MgZnAsF (P3m1)

The starting structure is that of ZnO (P6_3mc), with O replaced by equal parts of As and F and half of the Zn replaced by Mg in one ordered arrangement.

Method
Structure relaxed by PBEsol in the program VASP. Also run on that structure: the hybrid HSE06@PBE (GPAW) and r2SCAN+SOC (our DFT code).

Computing times, on virtual CPUs of a shared Intel Xeon (Granite Rapids) server
Method | k-points | One run
PBEsol (VASP) | 7×7×7 | not given
r2SCAN+SOC (our DFT code) | 7×7×7 | 3.5 min on 1 CPU
HSE06@PBE (GPAW) | 4×4×4 | not given
One run is the wall time to compute the 4-atom cell from scratch, at fixed geometry with those k-points, plus any analysis of its bands, orbitals and charges, which differs between methods.

A machine-learned potential finds that this structure, once disturbed, distorts and gains at least 98 meV per atom.

Properties
Property | Method and value
Band gap (eV) | PBEsol gives 0.47, HSE06@PBE gives 1.40, r2SCAN+SOC gives 0.89
Formation energy (eV/atom) | PBEsol gives −1.086
Volume per atom (Å³) | PBEsol gives 20.31
Harmonic-mean electron mass (m_e) | r2SCAN+SOC gives 0.243
Harmonic-mean hole mass (m_e) | r2SCAN+SOC gives 0.71
Highest TO phonon at Γ (cm⁻¹) | PBEsol gives 401

In PBEsol the gap is indirect; the valence edge is mainly As p; the conduction edge is mainly Zn s and As s. The machine-learned potential SevenNet-0 disagrees on the volume per atom, giving 22.26 Å³.

Stability
At 0 K, PBEsol finds it unstable, with imaginary vibration at the zone centre (down to 119i cm⁻¹).

Structure
data_MgZnAsF
_symmetry_space_group_name_H-M 'P3m1'
_symmetry_Int_Tables_number 156
_cell_length_a 4.565
_cell_length_b 4.565
_cell_length_c 4.501
_cell_angle_alpha 90
_cell_angle_beta 90
_cell_angle_gamma 120
loop_
_atom_site_label
_atom_site_fract_x
_atom_site_fract_y
_atom_site_fract_z
F1 0.3333 0.6667 0.9241
Mg1 0.3333 0.6667 0.4687
Zn1 0 0 0.9343
As1 0 0 0.4335